Relaxed structures: ZnN2H4Se

One point defect at a time was put into ZnN2H4Se: Zn vacancy; N-on-Se antisite; Zn-on-Se antisite. The perfect cell has 32 atoms. Its lattice was held, and the atoms relaxed.

A neutral N-on-Se antisite in ZnN2H4Se (P21), 32-atom cell, spin-polarized, relaxed in PBEsol:
32
Lattice="-3.872 6.3862 0.0538 -3.872 -6.3862 0.0538 2.7422 0 7.0591" pbc="T T T"
N -2.582 -3.82 0.54
H -0.956 -0.794 0.504
H -4.812 -0.736 0.574
N -2.594 2.66 0.563
H -2.543 -2.799 0.689
H -2.565 3.661 0.826
H -4.548 -4.15 1.135
H -4.531 2.13 1.054
N -3.559 2.056 1.437
N -3.565 -4.324 1.452
H -3.431 -5.346 1.568
H -3.331 1.055 1.571
Se -3.49 -1.124 2.802
Se -3.442 5.268 2.781
Zn -3.285 -3.553 3.385
Zn -3.688 2.845 3.377
N -1.539 -4.353 3.814
Zn -1.509 -0.226 3.858
Zn -5.393 0.078 3.896
Se -1.537 2.139 4.481
H -1.544 4.525 5.412
H -1.691 -2.121 5.575
N -1.443 -1.138 5.743
N -1.426 5.516 5.693
H -0.459 -1.083 6.098
H -4.329 -0.781 6.139
H -2.336 0.455 6.5
H -0.127 -3.974 6.621
N 1.429 -0.568 6.614
H 1.28 0.449 6.599
N -2.388 -0.566 6.66
H -0.221 2.611 6.652

A neutral Zn-on-Se antisite in ZnN2H4Se (P21), 32-atom cell, relaxed in PBEsol:
32
Lattice="-3.872 6.3862 0.0538 -3.872 -6.3862 0.0538 2.7422 0 7.0591" pbc="T T T"
N -2.556 -3.723 0.491
H -4.828 -0.697 0.541
N -2.503 2.702 0.489
H -2.543 -2.695 0.597
H -1.069 -0.759 0.611
H -2.475 3.721 0.656
H -4.52 -4.126 1.039
H -4.478 2.292 0.987
N -3.54 -4.224 1.403
N -3.509 2.18 1.371
H -3.341 1.169 1.523
H -3.352 -5.227 1.584
Se -3.467 -0.961 2.682
Se -3.412 5.402 2.721
Zn -3.504 -3.29 3.295
Zn -3.479 3.051 3.286
Zn -1.486 -0.193 3.854
Zn -5.334 -0.363 4.101
Zn -1.567 -4.379 4.317
Se -1.534 2.168 4.446
H -1.734 -2.085 5.463
N -1.489 -1.108 5.706
H -1.623 4.12 5.781
N -1.468 5.137 5.901
H -0.516 -1.088 6.094
H -4.38 -1.089 6.342
H 1.302 0.292 6.433
H -2.517 0.421 6.453
H -0.083 -3.925 6.57
N -2.454 -0.593 6.635
H -0.066 2.568 6.565
N 1.367 -0.711 6.68
